Relaxed structures: Mo2Ru3Ag3

Shear strain was applied to Mo2Ru3Ag3 between [001] and [010]. The strain is the decrease of the right angle between them, in hundredths of a radian. Indices refer to the conventional cell of the ordered crystal (Amm2). Only the atoms relaxed in the strained cells.

Mo2Ru3Ag3 (Amm2), +1.8% shear strain between [001] and [010], relaxed in PBEsol (VASP):
{"group": "Pm", "cell": {"a": 5.541, "b": 4.443, "c": 5.555, "beta": 118.88}, "sites": [["Ag", "1a", 0.3358, 0, 0.1643], ["Ag", "1a", 0.8318, 0, 0.1634], ["Ag", "1b", 0.1597, 0.5, 0.3183], ["Mo", "1a", 0.3375, 0, 0.6735], ["Mo", "1b", 0.6958, 0.5, 0.3899], ["Ru", "1a", 0.8323, 0, 0.6643], ["Ru", "1b", 0.1582, 0.5, 0.812], ["Ru", "1b", 0.6489, 0.5, 0.8144]]}

Mo2Ru3Ag3 (Amm2), +3.6% shear strain between [001] and [010], relaxed in PBEsol (VASP):
{"group": "Pm", "cell": {"a": 5.512, "b": 4.443, "c": 5.542, "beta": 118.09}, "sites": [["Ag", "1a", 0.8355, 0, 0.6622], ["Ag", "1a", 0.8367, 0, 0.1665], ["Ag", "1b", 0.6821, 0.5, 0.8398], ["Mo", "1a", 0.3269, 0, 0.6616], ["Mo", "1b", 0.6097, 0.5, 0.3031], ["Ru", "1a", 0.3358, 0, 0.1679], ["Ru", "1b", 0.184, 0.5, 0.3536], ["Ru", "1b", 0.1894, 0.5, 0.8453]]}

Mo2Ru3Ag3 (Amm2), +5.4% shear strain between [001] and [010], relaxed in PBEsol (VASP):
{"group": "Pm", "cell": {"a": 5.469, "b": 4.443, "c": 5.543, "beta": 117.31}, "sites": [["Ag", "1a", 0.8352, 0, 0.66], ["Ag", "1a", 0.8368, 0, 0.1646], ["Ag", "1b", 0.6824, 0.5, 0.8393], ["Mo", "1a", 0.3274, 0, 0.6609], ["Mo", "1b", 0.6093, 0.5, 0.3021], ["Ru", "1a", 0.3361, 0, 0.1682], ["Ru", "1b", 0.1823, 0.5, 0.3563], ["Ru", "1b", 0.1906, 0.5, 0.8487]]}
